Relaxed structures from a DFT study of interstitial Mg in TeO2 (P41212)

They can include metastable forms and reference structures, such as a clean host or a free molecule. Learned potentials proposed many of the starting structures, and made any amorphous part.

A periodic cell (MgO32Te16), relaxed in DD-RSH-CAM:
49
Lattice="-9.6885 0 0 0 -9.6885 0 -4.8443 -4.8443 7.7035" pbc="T T T"
O -7.986 -1.152 0.534
O -3.002 -1.086 0.494
O -3.458 -6.105 0.784
Mg -5.34 -6.966 1.223
O -8.692 -3.694 1.232
O -4.194 -3.368 1.193
O -4.196 -8.546 1.384
O -9.24 -8.626 1.522
Te -8.154 -7.007 1.891
Te -7.41 -2.252 1.913
Te -2.6 -2.282 1.894
Te -2.462 -7.061 2.034
O -6.268 -10.332 2.536
O -6 -5.582 2.479
O -11.058 -10.432 2.55
O -11.127 -5.519 2.648
O -8.649 -11.529 3.241
O -3.804 -11.478 3.183
O -3.741 -6.77 3.347
O -8.781 -6.821 3.655
Te -9.818 -9.89 3.795
Te -5.042 -9.857 3.835
Te -4.943 -5.001 3.86
Te -9.845 -5 3.959
O -11.319 -8.377 4.304
O -6.483 -3.748 4.375
O -6.457 -8.58 4.469
O -11.166 -3.614 4.453
O -5.483 -11.037 5.215
O -10.356 -10.84 5.301
O -5.398 -6.071 5.295
O -10.403 -5.955 5.426
Te -12.025 -7.319 5.643
Te -7.004 -12.308 5.758
Te -11.843 -12.141 5.817
Te -6.99 -7.414 5.807
O -13.394 -8.706 6.038
O -8.464 -8.874 6.189
O -8.357 -4.177 6.28
O -13.195 -13.746 6.476
O -10.963 -7.918 7.087
O -5.962 -12.835 7.176
O -10.708 -12.702 7.192
O -6.055 -7.984 7.256
O -12.315 -10.633 7.405
Te -13.974 -9.681 7.538
Te -9.641 -9.276 7.526
Te -14.372 -14.477 7.655
Te -9.407 -4.832 7.656

A periodic cell (MgO32Te16, charge -1, net moment 1 μB), relaxed in DD-RSH-CAM:
49
Lattice="-9.6885 0 0 0 -9.6885 0 -4.8443 -4.8443 7.7035" pbc="T T T"
Te -9.605 -9.53 0.057
O -3.68 -6.187 0.421
O -2.89 -1.069 0.621
O -8.146 -1.136 0.674
Mg -5.448 -7.047 0.862
O -4.123 -3.405 1.255
O -4.293 -8.564 1.368
O -8.782 -3.719 1.406
O -9.279 -8.453 1.541
O -1.49 -5.157 1.538
Te -2.409 -6.743 1.677
Te -7.942 -6.981 2.039
Te -2.522 -2.274 1.984
Te -7.483 -2.248 2.001
O -5.888 -5.595 2.285
O -11.02 -10.424 2.641
O -6.268 -10.349 2.551
O -3.798 -11.45 3.208
O -3.417 -6.325 3.202
O -8.628 -11.531 3.394
Te -4.91 -4.995 3.721
Te -5.026 -9.941 3.852
Te -9.858 -9.86 3.957
O -8.192 -6.918 4.03
Te -9.954 -4.909 4.022
O -6.588 -3.858 4.343
O -11.36 -3.692 4.3
O -11.286 -8.402 4.451
O -6.454 -8.791 4.761
O -5.408 -6.248 4.986
O -5.491 -11.187 5.143
O -10.389 -10.866 5.398
O -10.407 -5.954 5.49
Te -7.113 -7.305 5.59
Te -7.079 -12.399 5.711
Te -12.057 -7.305 5.723
Te -11.969 -12.211 5.991
O -8.602 -8.711 6.192
O -13.234 -8.776 6.273
O -8.191 -4.308 6.378
O -13.212 -4.111 6.525
O -10.596 -13.052 6.934
O -5.955 -12.769 7.149
O -10.991 -7.699 7.234
O -5.919 -7.924 7.367
Te -9.725 -9.166 7.56
O -12.115 -11.26 7.668
Te -14.473 -9.339 7.651
Te -9.349 -4.932 7.695

A periodic cell (MgO32Te16, charge -2), relaxed in DD-RSH-CAM:
49
Lattice="-9.6885 0 0 0 -9.6885 0 -4.8443 -4.8443 7.7035" pbc="T T T"
Te -9.586 -9.602 0.023
Te -4.556 -0.045 0.022
O -3.607 -6.138 0.542
O -2.952 -1.094 0.526
O -8.09 -1.171 0.637
Mg -5.256 -7.065 1.197
O -8.655 -3.769 1.293
O -4.107 -3.442 1.261
O -1.557 -4.803 1.43
O -4.232 -8.642 1.474
O -9.172 -8.514 1.479
Te -8.011 -6.92 1.765
Te -2.2 -6.473 1.868
Te -2.53 -2.258 1.907
Te -7.484 -2.29 1.988
O -5.903 -5.471 2.278
O -11.022 -10.372 2.569
O -6.326 -10.295 2.611
O -3.814 -11.429 3.13
O -3.535 -6.27 3.191
O -8.685 -11.585 3.333
Te -4.96 -4.899 3.749
Te -5.015 -9.959 3.862
Te -9.859 -9.88 3.928
O -8.148 -7.162 3.918
Te -10.03 -5.189 3.93
O -11.247 -8.426 4.439
O -6.675 -3.845 4.362
O -11.343 -3.883 4.475
O -6.31 -8.82 4.991
O -5.495 -6.185 4.966
O -5.448 -11.266 5.106
O -10.423 -10.898 5.348
Te -7.193 -7.294 5.514
O -10.152 -6.113 5.584
Te -11.911 -7.288 5.745
Te -7.079 -12.376 5.751
Te -12.01 -12.315 5.961
O -8.545 -8.828 6.239
O -13.24 -8.656 6.197
O -8.298 -4.182 6.413
O -13.187 -4.231 6.461
O -5.916 -12.853 7.115
O -10.702 -12.863 7.186
O -10.962 -7.819 7.272
O -5.819 -7.596 7.441
O -12.725 -11.296 7.512
Te -4.847 -9.146 7.53
Te -9.658 -9.31 7.599

A periodic cell (MgO32Te16, charge +1, net moment 1 μB), relaxed in DD-RSH-CAM:
49
Lattice="-9.6885 0 0 0 -9.6885 0 -4.8443 -4.8443 7.7035" pbc="T T T"
Te -4.394 -9.681 0.007
O -7.71 -5.726 0.22
O -7.976 -1.225 0.532
O -2.918 -1.153 0.518
O -3.046 -5.9 0.565
Mg -7.156 -9.187 1
O -9.002 -8.543 1.169
O -4.05 -8.414 1.296
O -9.006 -3.601 1.306
O -4.136 -3.482 1.297
Te -2.557 -7.042 1.937
Te -7.557 -2.437 1.873
Te -7.614 -6.562 2.021
Te -2.591 -2.309 1.995
O -6.195 -10.217 2.378
O -6.155 -5.343 2.439
O -11.043 -10.439 2.548
O -10.916 -5.649 2.623
O -3.821 -11.393 3.21
O -3.788 -6.571 3.24
O -8.578 -11.538 3.3
Te -5.081 -9.764 3.79
O -8.458 -6.428 3.803
Te -9.91 -9.941 3.911
Te -4.973 -4.997 3.88
Te -9.869 -5 4.015
O -6.611 -8.575 4.369
O -11.309 -8.503 4.384
O -11.56 -3.698 4.383
O -6.54 -3.694 4.394
O -5.611 -10.952 5.133
O -5.572 -6.147 5.174
O -10.457 -11.044 5.306
O -10.427 -6.031 5.448
Te -7.118 -12.2 5.66
Te -12.053 -12.314 5.797
Te -7.109 -7.505 5.794
Te -11.933 -7.438 5.771
O -13.351 -8.924 6.106
O -13.488 -4.217 6.186
O -8.453 -9.017 6.252
O -8.339 -4.172 6.264
O -6.046 -12.712 7.127
O -5.975 -8.085 7.137
O -11.097 -13.084 7.187
O -10.91 -8.057 7.181
Te -5.003 -14.314 7.528
Te -14.278 -9.58 7.561
Te -9.499 -9.528 7.697

A periodic cell (MgO32Te16, charge -3, net moment 1 μB), relaxed in DD-RSH-CAM:
49
Lattice="-9.6885 0 0 0 -9.6885 0 -4.8443 -4.8443 7.7035" pbc="T T T"
Te -4.54 -9.725 0.066
O -3.526 -6.185 0.541
O -8.051 -1.271 0.487
O -2.902 -1.041 0.63
O -4.011 -3.446 1.137
Mg -5.261 -7.009 1.217
O -8.653 -3.801 1.257
O -1.493 -4.827 1.401
O -9.525 -8.957 1.539
O -4.276 -8.625 1.525
Te -8.024 -6.892 1.875
Te -2.123 -6.491 1.892
Te -7.516 -2.309 1.934
Te -2.572 -2.276 1.99
O -5.752 -5.341 2.24
O -6.395 -10.309 2.611
O -11.371 -10.447 2.963
O -4.026 -11.599 3.079
O -8.82 -11.577 3.173
O -3.463 -6.236 3.204
Te -5.045 -9.971 3.82
Te -4.868 -4.853 3.755
Te -9.9 -9.865 3.899
O -8.198 -6.991 3.991
Te -10.041 -5.132 3.966
O -11.201 -8.327 4.448
O -11.393 -3.843 4.428
O -6.638 -3.804 4.35
O -6.318 -8.709 4.769
O -5.469 -6.171 4.907
O -5.509 -11.179 5.154
O -10.268 -10.825 5.432
Te -7.147 -7.26 5.525
O -10.235 -6.013 5.638
Te -7.083 -12.382 5.76
Te -11.937 -7.28 5.778
Te -11.985 -12.246 6.04
O -8.46 -8.823 6.17
O -13.225 -8.718 6.158
O -13.132 -13.792 6.548
O -8.265 -4.214 6.452
O -5.909 -12.867 7.093
O -10.638 -12.862 7.2
O -10.927 -7.882 7.237
O -5.803 -7.715 7.346
O -12.571 -11.202 7.538
Te -9.577 -9.344 7.525
Te -4.81 -9.25 7.514
Te -14.474 -4.876 7.618

A periodic cell (MgO32Te16, charge -4), relaxed in DD-RSH-CAM:
49
Lattice="-9.6885 0 0 0 -9.6885 0 -4.8443 -4.8443 7.7035" pbc="T T T"
Mg -8.407 -9.216 0.012
Te -4.675 -4.77 0.006
Te -9.398 -4.731 0.085
Te -1.307 -0.396 0.097
O -3.128 -6.13 0.431
O -7.679 -1.25 0.42
O -3.936 -1.481 0.51
O -7.946 -5.921 0.701
O -8.855 -3.468 1.342
O -4.121 -8.481 1.386
O -4.054 -3.821 1.443
O -8.674 -8.351 1.676
Te -2.538 -7.2 1.808
Te -2.579 -2.115 1.798
Te -7.284 -2.246 1.885
Te -7.382 -7.097 2.072
O -6.129 -10.211 2.369
O -10.792 -5.617 2.445
O -6.124 -5.267 2.53
O -10.994 -10.576 2.968
O -3.786 -11.292 3.153
O -3.614 -6.584 3.163
O -8.402 -11.415 3.27
O -8.383 -6.453 3.509
Te -4.999 -9.667 3.719
Te -4.884 -4.887 3.802
Te -9.818 -4.988 3.889
Te -9.693 -9.943 4.061
O -6.539 -8.49 4.294
O -11.313 -3.627 4.254
O -11.268 -8.573 4.533
O -6.368 -3.734 4.634
O -5.315 -6.279 4.998
O -5.488 -10.852 5.055
O -10.427 -6.048 5.279
O -10.11 -11.056 5.452
Te -12.106 -12.276 5.583
Te -6.899 -12.054 5.794
Te -6.869 -7.232 5.756
Te -11.934 -7.513 5.865
O -3.694 -3.937 5.854
O -8.601 -3.984 6.334
O -13.131 -9.088 6.36
O -8.48 -8.979 6.35
O -5.903 -8.269 6.933
O -11.383 -12.875 7.193
O -5.797 -12.184 7.203
O -10.858 -8.029 7.266
Te -9.635 -14.383 7.666
